Relaxed structures: GeBi2S2Te2

Hydrostatic pressure was applied to GeBi2S2Te2. The atoms and the lattice relaxed at each pressure.

GeBi2S2Te2 (I-4m2), at 2 GPa, relaxed in PBEsol (GPAW):
{"group": "I-4m2", "cell": {"a": 5.836, "c": 10.742}, "sites": [["Bi", "2b", 0, 0, 0.5], ["Bi", "2d", 0, 0.5, 0.75], ["Ge", "2a", 0, 0, 0], ["S", "4e", 0, 0, 0.2414], ["Te", "4f", 0, 0.5, 0.0416]]}

GeBi2S2Te2 (I-4m2), at 4 GPa, relaxed in PBEsol (GPAW):
{"group": "I-4m2", "cell": {"a": 5.778, "c": 10.618}, "sites": [["Bi", "2b", 0, 0, 0.5], ["Bi", "2d", 0, 0.5, 0.75], ["Ge", "2a", 0, 0, 0], ["S", "4e", 0, 0, 0.2409], ["Te", "4f", 0, 0.5, 0.0458]]}

GeBi2S2Te2 (I-4m2), at 6 GPa, relaxed in PBEsol (GPAW):
{"group": "I-4m2", "cell": {"a": 5.725, "c": 10.512}, "sites": [["Bi", "2b", 0, 0, 0.5], ["Bi", "2d", 0, 0.5, 0.75], ["Ge", "2a", 0, 0, 0], ["S", "4e", 0, 0, 0.2404], ["Te", "4f", 0, 0.5, 0.0497]]}

GeBi2S2Te2 (I-4m2), at 8 GPa, relaxed in PBEsol (GPAW):
{"group": "I-4m2", "cell": {"a": 5.678, "c": 10.42}, "sites": [["Bi", "2b", 0, 0, 0.5], ["Bi", "2d", 0, 0.5, 0.75], ["Ge", "2a", 0, 0, 0], ["S", "4e", 0, 0, 0.2401], ["Te", "4f", 0, 0.5, 0.0532]]}
